Relaxed structures: SiO2

A uniaxial stress strained SiO2 along [110]. Positive strain is tensile. The atoms and the rest of the lattice relaxed, so that the only stress is the imposed one.

SiO2 (P42/mnm), -2% uniaxial strain along [110], relaxed in PBEsol (Quantum ESPRESSO):
{"group": "Cmmm", "cell": {"a": 5.816, "b": 5.926, "c": 2.695}, "sites": [["O", "4g", 0.195, 0.5, 0], ["O", "4j", 0, 0.1948, 0.5], ["Si", "2a", 0, 0, 0], ["Si", "2c", 0, 0.5, 0.5]]}

SiO2 (P42/mnm), -2% uniaxial strain along [110], relaxed in PBEsol+D3(BJ) (SIESTA):
{"group": "Cmmm", "cell": {"a": 5.78, "b": 5.889, "c": 2.705}, "sites": [["O", "4g", 0.1954, 0.5, 0], ["O", "4j", 0, 0.1954, 0.5], ["Si", "2a", 0, 0, 0], ["Si", "2c", 0, 0.5, 0.5]]}

SiO2 (P42/mnm), -1% uniaxial strain along [110], relaxed in PBEsol (Quantum ESPRESSO):
{"group": "Cmmm", "cell": {"a": 5.875, "b": 5.931, "c": 2.687}, "sites": [["O", "4g", 0.1945, 0.5, 0], ["O", "4j", 0, 0.1944, 0.5], ["Si", "2a", 0, 0, 0], ["Si", "2c", 0, 0.5, 0.5]]}

SiO2 (P42/mnm), -1% uniaxial strain along [110], relaxed in PBEsol+D3(BJ) (SIESTA):
{"group": "Cmmm", "cell": {"a": 5.839, "b": 5.894, "c": 2.698}, "sites": [["O", "4g", 0.1951, 0.5, 0], ["O", "4j", 0, 0.1951, 0.5], ["Si", "2a", 0, 0, 0], ["Si", "2c", 0, 0.5, 0.5]]}

SiO2 (P42/mnm), +1% uniaxial strain along [110], relaxed in PBEsol (Quantum ESPRESSO):
{"group": "Cmmm", "cell": {"a": 5.94, "b": 5.994, "c": 2.672}, "sites": [["O", "4h", 0.1935, 0, 0.5], ["O", "4i", 0, 0.3067, 0], ["Si", "2a", 0, 0, 0], ["Si", "2c", 0, 0.5, 0.5]]}

SiO2 (P42/mnm), +1% uniaxial strain along [110], relaxed in PBEsol+D3(BJ) (SIESTA):
{"group": "Cmmm", "cell": {"a": 5.902, "b": 5.957, "c": 2.684}, "sites": [["O", "4h", 0.1943, 0, 0.5], ["O", "4i", 0, 0.3058, 0], ["Si", "2a", 0, 0, 0], ["Si", "2c", 0, 0.5, 0.5]]}

SiO2 (P42/mnm), +2% uniaxial strain along [110], relaxed in PBEsol (Quantum ESPRESSO):
{"group": "Cmmm", "cell": {"a": 5.946, "b": 6.053, "c": 2.665}, "sites": [["O", "4h", 0.193, 0, 0.5], ["O", "4i", 0, 0.3075, 0], ["Si", "2a", 0, 0, 0], ["Si", "2c", 0, 0.5, 0.5]]}

SiO2 (P42/mnm), +2% uniaxial strain along [110], relaxed in PBEsol+D3(BJ) (SIESTA):
{"group": "Cmmm", "cell": {"a": 5.908, "b": 6.016, "c": 2.677}, "sites": [["O", "4h", 0.1939, 0, 0.5], ["O", "4i", 0, 0.3065, 0], ["Si", "2a", 0, 0, 0], ["Si", "2c", 0, 0.5, 0.5]]}

SiO2 (P42/mnm), +2% uniaxial strain along [110], other dimensions held, relaxed in PBEsol (Quantum ESPRESSO):
{"group": "Cmmm", "cell": {"a": 5.935, "b": 6.053, "c": 2.679}, "sites": [["O", "4h", 0.1931, 0, 0.5], ["O", "4i", 0, 0.3074, 0], ["Si", "2a", 0, 0, 0], ["Si", "2c", 0, 0.5, 0.5]]}

SiO2 (P42/mnm), +2% uniaxial strain along [110], other dimensions held, relaxed in PBEsol+D3(BJ) (SIESTA):
{"group": "Cmmm", "cell": {"a": 5.898, "b": 6.016, "c": 2.691}, "sites": [["O", "4h", 0.194, 0, 0.5], ["O", "4i", 0, 0.3064, 0], ["Si", "2a", 0, 0, 0], ["Si", "2c", 0, 0.5, 0.5]]}
